Computed properties of Ba2RhNi2 (R-3m)

The starting structure is a calculated one from the Alexandria database (agm005870167).

How was it computed?
Our DFT code relaxed the cell in PBEsol, with our DFT code's soft PAW datasets, plane waves to 420 eV, Gaussian smearing of 0.1 eV. That geometry also served for the hybrid HSE06 (our DFT code). A copy was also relaxed with the machine-learned potential SevenNet-0 and r2SCAN (our DFT code).

Computing times, on virtual CPUs of a shared AMD EPYC server
Method | k-points | One run
PBEsol (our DFT code) | 10×10×10 | 62 s on 1 CPU
r2SCAN (our DFT code) | 10×10×10 | 60 s on 1 CPU
v2-sregTM (VASP) | 10×10×10 | not given
HSE06 (our DFT code) | 10×10×10 | 50 s on 16 CPUs
HISS (our DFT code) | 10×10×10 | 46 s on 16 CPUs
SevenNet-0 | n/a | under 1 s on 1 CPU
One run is the wall time to compute the 5-atom cell from scratch, at fixed geometry with those k-points, plus any analysis of its bands, orbitals and charges, which differs between methods.

The properties listed below are for a state with no moment on Ni. HSE06 tends to make a metal's bands too wide and its moments too large, so a GGA is often nearer to measurement. The density of states is a broadened average over interpolated bands, and can be 20% or more from the value at the Fermi level itself.

Where are the atoms?
data_Ba2RhNi2
_symmetry_space_group_name_H-M 'R-3m'
_symmetry_Int_Tables_number 166
_cell_length_a 4.23
_cell_length_b 4.23
_cell_length_c 27.574
_cell_angle_alpha 90
_cell_angle_beta 90
_cell_angle_gamma 120
loop_
_atom_site_label
_atom_site_fract_x
_atom_site_fract_y
_atom_site_fract_z
Ni1 0 0 0.3219
Rh1 0 0 0
Ba1 0 0 0.4211

What is known of its stability?
At 0 K, PBEsol finds almost no stiffness against one strain.

What does the calculation predict?
Method | Formation energy (eV/atom) | Volume per atom (Å³) | Density of states at E_F (states/eV per atom) | Highest phonon at Γ (cm⁻¹)
PBEsol | −0.116 | 28.49 | 0.81 | 232
HSE06 | n/a | n/a | 0.49 | n/a
SevenNet-0 | −0.239 | 32.07 | n/a | 236
r2SCAN | −0.122 | 29.41 | 0.70 | 223

It has no band gap in PBEsol. It has none in HSE06 or HISS either.